Tetragonal LaMn2F8 from first principles

The starting structure is that of TbCd2F8 (I-4), with Cd replaced by Mn, and Tb replaced by La.

VASP relaxed the atoms and the lattice in PBE+U, with PBE PAW potentials (F, Mn_pv, La), a 520 eV cutoff, Gaussian smearing of 0.05 eV, U = 3.9 eV on Mn d and 6×6×6 k-points along the computed cell's own vectors. r2SCAN was run once at that geometry, with no U, from the same starting spins. The spins are collinear and spin–orbit coupling is left out, so no moment has an orbital part. An atom's moment is the part within a sphere round it, so the atoms' moments needn't add up to the cell's. In a test, such moments on V to Ni lay typically 0.2 to 0.4 μB from measured ordered moments. In a test, a search of spin orders like the one below ended with antiparallel spins for three in four known antiferromagnets, and with parallel ones for seven in eight ferromagnets.

Computing times, on virtual CPUs of a shared server
Method | k-points | Work | Runs | Total CPU time
PBE+U (VASP) | 6×6×6 | 1 cell of 11 atoms, relaxed | 7 | 4.4 h
r2SCAN (VASP) | 6×6×6 | 1 cell of 11 atoms, fixed geometry | 1 | 66 min
A total includes any relaxation, mostly from another method's geometry, and further runs for band edges, spin states, other properties or references, whose cells and meshes can differ.

A machine-learned potential finds that the relaxed structure, once disturbed, distorts and gains about 12 meV per atom or more. In a metal, r2SCAN tends to overstate moments. The PBE+U formation energy is against the pure elements, each relaxed by the same method but with no U on Mn. It includes the fitted corrections of Wang et al. (2021) that the Materials Project uses: −0.462 eV for each F and −1.668 eV for each Mn. In a test on known compounds, such values lay typically 0.05 eV per atom from measured enthalpies, and over 0.18 in one case of ten. It doesn't show whether the crystal is stable against other compounds.

Property | Method and value
Net spin moment of the 11-atom cell | PBE+U gives 9.00 μB, r2SCAN gives 9.00 μB
Formation energy | PBE+U gives −3.413 eV/atom
Volume | PBE+U gives 13.96 Å³ per atom

In PBE+U the state given has parallel spins, and no gap or one of under 0.1 eV. Its spins started with sizes of 5 μB on Mn. The crystal was first relaxed from a start with parallel spins, and two other patterns of signs were then tried at that geometry. The first state is the one given. The nearest other had antiparallel spins that cancel, and lay within 1 meV per atom of Mn of it, above or below. So small a difference leaves the true order open. The relaxation kept the symmetry of the atoms and their starting spins. Any distortions of under 0.02 Å were then averaged out. The crystal started in the space group I-4 and ended in I-42m.

The crystal is tetragonal, I-42m (No. 121), with a = 5.079 Å, c = 11.906 Å. These and the sites are of the conventional cell, and the computed one has 11 atoms.

Element | Site | Position | Spin moment in PBE+U (μB) | Spin moment in r2SCAN (μB)
F | 8i | 0.2967, 0.2967, 0.4213 | 0.00 | 0.02
F | 8i | 0.3086, 0.3086, 0.1848 | 0.01 | 0.04
Mn | 4e | 0, 0, 0.1901 | 4.32 | 4.22
La | 2b | 0, 0, 1/2 | 0.01 | 0.02